Orthorhombic Ti2Cr2CN from first principles

This crystal was derived from TiCrN (P4/nmm) by replacing 50% of the N by C in an ordered pattern.

Method
We optimised the atoms and lattice with plane-wave r2SCAN in our DFT code, keeping the symmetry. For comparison we relaxed it with the hybrid HSE06 (our DFT code), PBEsol (our DFT code) and the machine-learned potential MACE-MPA-0.

Computing times, on virtual CPUs of a shared AMD EPYC server
Method | k-points | One run
r2SCAN (our DFT code) | 7×7×7 | 63 s on 1 CPU
r2SCAN (VASP) | 7×7×7 | not given
PBEsol (our DFT code) | 7×7×7 | 54 s on 1 CPU
SCAN+rVV10 (VASP) | 7×7×7 | not given
r2SCAN+rVV10 (our DFT code) | 7×7×7 | 58 s on 1 CPU
HSE06 (our DFT code) | 7×7×7 | 80 s on 8 CPUs
MACE-MPA-0 | n/a | under 1 s on 1 CPU
PBEsol+DMFT (w2dynamics) | 8×8×8 | not given
One run is the wall time to compute the 12-atom cell from scratch, at fixed geometry with those k-points, plus any analysis of its bands, orbitals and charges, which differs between methods. DMFT's k-points and times are for primitive cells, which can have fewer atoms, and one run covers its bands and all the iterations of its loop.

The properties listed below are for a state with no moment on Cr. The formation energy's elemental references include diamond-cubic C. HSE06 tends to make a metal's bands too wide and its moments too large, so a GGA is often nearer to measurement. The density of states is a broadened average over interpolated bands, and can be 20% or more from the value at the Fermi level itself.

Structure
Orthorhombic, Imma (No. 74), with a = 4.242 Å, b = 4.244 Å, c = 14.067 Å
C 4e (0, 1/4, 0.5759)
N 4e (0, 1/4, 0.0732)
Ti 4e (0, 1/4, 0.4252), 4e (0, 3/4, 0.0739)
Cr 4e (0, 1/4, 0.7126), 4e (0, 1/4, 0.2114)

Stability
At 0 K, r2SCAN finds no imaginary vibration at the zone centre. Its r2SCAN energy of mixing from TiCrN and TiCrC in the P4/nmm structure is −7 meV/atom.

Properties
Formation energy (eV/atom): r2SCAN gives −0.897, HSE06 gives −0.612, PBEsol gives −0.949, MACE-MPA-0 gives −0.882
Volume per atom (Å³): r2SCAN gives 10.55, HSE06 gives 10.35, PBEsol gives 10.36, MACE-MPA-0 gives 10.65
Bulk modulus (GPa): HSE06 gives 279, PBEsol gives 266, MACE-MPA-0 gives 245
Density of states within 0.4 eV of E_F (states/eV per atom): r2SCAN gives 0.46, HSE06 gives 0.33, PBEsol gives 0.48
Shear modulus (GPa): HSE06 gives 181, PBEsol gives 166, MACE-MPA-0 gives 147
Debye temperature from elasticity (K): HSE06 gives 829, PBEsol gives 795, MACE-MPA-0 gives 753

It has no band gap in r2SCAN, and the states at the Fermi level are mainly Cr d and Ti d. It has none in HSE06 either. Dynamical mean-field theory (PBEsol+DMFT in w2dynamics; U = 5.7 eV and J = 0.7 eV on Cr d; U = 4.6 eV and J = 0.57 eV on Ti d; a static U of 6 eV on N p) describes the paramagnet at 600 K. Such results depend on U and J, and some true Mott insulators stay metals. The paramagnet is a Fermi liquid. It has a mass enhancement of 1.3 and no large unscreened d moment.